Relaxed structures: Si2N2O

Films of Si2N2O with (110) faces were cut to different thicknesses. Each has the bulk's composition, and bare surfaces. The in-plane lattice was held at the bulk's, and all atoms relaxed.

The (110) surface of Si2N2O (Cmc21), 4.7 Å film, relaxed in PBE (VASP):
10
Lattice="5.2717 0 0 0 4.8957 0 0 0 16.2356" pbc="T T F"
N 4.107 1.872 6.56
Si 3.726 3.392 6.968
O 2.204 3.927 6.988
N 4.899 4.356 7.72
Si 4.712 1.176 7.952
Si 1.129 3.624 8.284
N 0.941 1.908 8.516
O 3.636 1.479 9.247
Si 2.114 0.944 9.267
N 1.733 4.32 9.676

The (110) surface of Si2N2O (Cmc21), 9.4 Å film, relaxed in PBE (VASP):
20
Lattice="5.2717 0 0 0 4.8957 0 0 0 20.9544" pbc="T T F"
N 4.144 1.872 6.539
Si 3.77 3.38 6.976
O 2.271 3.962 7.093
N 4.948 4.353 7.693
Si 4.705 1.165 7.954
Si 1.127 3.581 8.251
N 0.935 1.889 8.547
O 3.598 1.337 9.196
Si 2.042 1.127 9.665
N 1.632 4.332 9.73
N 1.857 1.884 11.224
Si 1.447 3.574 11.29
O 5.162 3.785 11.758
N 2.554 4.337 12.408
Si 2.362 1.133 12.703
Si 4.056 3.612 13
N 3.813 1.905 13.262
O 1.218 1.514 13.862
Si 4.991 0.932 13.978
N 4.617 4.32 14.415

The (110) surface of Si2N2O (Cmc21), 14.2 Å film, relaxed in PBE (VASP):
30
Lattice="5.2717 0 0 0 4.8957 0 0 0 25.6733" pbc="T T F"
N 4.15 1.869 6.54
Si 3.778 3.377 6.977
O 2.28 3.961 7.099
N 4.956 4.35 7.691
Si 4.712 1.161 7.955
Si 1.133 3.579 8.254
N 0.942 1.887 8.548
O 3.605 1.325 9.197
Si 2.048 1.127 9.67
N 1.629 4.332 9.735
N 1.873 1.888 11.225
Si 1.479 3.573 11.294
O 5.224 3.826 11.837
N 2.598 4.338 12.388
Si 2.357 1.128 12.715
Si 4.052 3.576 12.958
N 3.811 1.89 13.286
O 1.185 1.379 13.836
Si 4.93 1.125 14.379
N 4.536 4.335 14.449
N 4.78 1.885 15.938
Si 4.362 3.575 16.003
O 2.804 3.773 16.476
N 0.196 4.335 17.125
Si 0.004 1.131 17.419
Si 1.697 3.609 17.719
N 1.453 1.902 17.982
O 4.129 1.513 18.574
Si 2.631 0.929 18.697
N 2.259 4.316 19.133

The (110) surface of Si2N2O (Cmc21), 18.9 Å film, relaxed in PBE (VASP):
40
Lattice="5.2717 0 0 0 4.8957 0 0 0 30.3921" pbc="T T F"
N 4.153 1.868 6.538
Si 3.779 3.376 6.977
O 2.28 3.959 7.1
N 4.957 4.349 7.692
Si 4.713 1.16 7.953
Si 1.134 3.578 8.255
N 0.941 1.886 8.548
O 3.605 1.328 9.193
Si 2.048 1.126 9.669
N 1.63 4.331 9.736
N 1.878 1.886 11.223
Si 1.484 3.571 11.295
O 5.233 3.821 11.847
N 2.605 4.336 12.385
Si 2.36 1.126 12.713
Si 4.055 3.574 12.962
N 3.81 1.889 13.29
O 1.183 1.369 13.829
Si 4.931 1.126 14.383
N 4.53 4.336 14.454
N 4.799 1.888 15.938
Si 4.398 3.574 16.009
O 2.874 3.817 16.563
N 0.247 4.337 17.102
Si 0.003 1.126 17.43
Si 1.697 3.573 17.679
N 1.452 1.888 18.007
O 4.097 1.373 18.545
Si 2.574 1.123 19.097
N 2.179 4.334 19.169
N 2.428 1.884 20.656
Si 2.009 3.574 20.723
O 0.453 3.776 21.199
N 3.116 4.334 21.844
Si 2.924 1.13 22.137
Si 4.617 3.608 22.439
N 4.373 1.901 22.7
O 1.777 1.511 23.292
Si 0.279 0.928 23.415
N 5.177 4.316 23.854
